Trigonal CuBi2LaSe5 from first principles

This crystal was built from CuBi2InSe5 (P3m1; itself made from Pb2Bi2S3Te2 by substitution) by replacing In by La.

Structure relaxed by PBE+D3(BJ) in the program GPAW. Also run on that structure: the hybrid HSEsol (VASP).

Computing times, on virtual CPUs of a shared server
Method | k-points | One run
PBE+D3(BJ) (GPAW) | 9×9×2 | 3.5 min on 2 CPUs
r2SCAN+D4 (VASP) | 9×9×2 | not given
HSEsol (VASP) | 5×5×1 | not given
One run is the wall time to compute the 9-atom cell from scratch, at fixed geometry with those k-points, plus any analysis of its bands, orbitals and charges, which differs between methods.

Spin-orbit coupling is left out of the properties listed below, though the crystal holds Bi.

Method | Band gap (eV) | Formation energy (eV/atom) | Volume per atom (Å³)
PBE+D3(BJ) | 0.00 | −0.697 | 26.86
HSEsol | 0.59 | n/a | n/a

It has no band gap in PBE+D3(BJ).

The crystal is trigonal (P3m1). Its primitive cell in JSON:
{"lattice_angstrom": [[4.1967, 0.0, 0.0], [-2.0983, 3.6344, 0.0], [0.0, 0.0, 15.8483]], "species": ["Cu", "Se", "Se", "Se", "Se", "Se", "La", "Bi", "Bi"], "fractional": [[0.3333, 0.6667, 0.6729], [0.3333, 0.6667, 0.2857], [0.6667, 0.3333, 0.6819], [0.0, 0.0, 0.5035], [0.3333, 0.6667, 0.9102], [0.6667, 0.3333, 0.0649], [0.6667, 0.3333, 0.4081], [0.0, 0.0, 0.1607], [0.0, 0.0, 0.8121]]}

La has 6 Se at 2.86 to 3.10 Å.